Relaxed structures: InSe

Sheets with different numbers of (0001) layers were taken from layered InSe, stacked as in the bulk. Each sheet stands free in vacuum, and its atoms and in-plane lattice relaxed.

A sheet of InSe (P-6m2), 1 layer, relaxed in PBE+D3(BJ) (GPAW):
4
Lattice="4.0126 0 0 -2.0063 3.475 0 0 0 18.3544" pbc="T T F"
Se 0 2.317 6.485
In 2.006 1.158 7.784
In 2.006 1.158 10.57
Se 0 2.317 11.87

A sheet of InSe (P-6m2), 2 layers, relaxed in PBE+D3(BJ) (GPAW):
8
Lattice="4.0171 0 0 -2.0086 3.4789 0 0 0 26.631" pbc="T T F"
Se 0 2.319 6.466
In 2.009 1.16 7.762
In 2.009 1.16 10.547
Se 0 2.319 11.839
Se 2.009 1.16 14.795
In 0 0 16.086
In 0 0 18.871
Se 2.009 1.16 20.167

A sheet of InSe (P-6m2), 3 layers, relaxed in PBE+D3(BJ) (GPAW):
12
Lattice="4.0196 0 0 -2.0098 3.4811 0 0 0 34.9116" pbc="T T F"
Se 0 2.321 6.469
In 2.01 1.16 7.763
In 2.01 1.16 10.548
Se 0 2.321 11.838
Se 2.01 1.16 14.777
In 0 0 16.064
In 0 0 18.847
Se 2.01 1.16 20.135
Se 0 2.321 23.073
In 2.01 1.16 24.364
In 2.01 1.16 27.149
Se 0 2.321 28.443
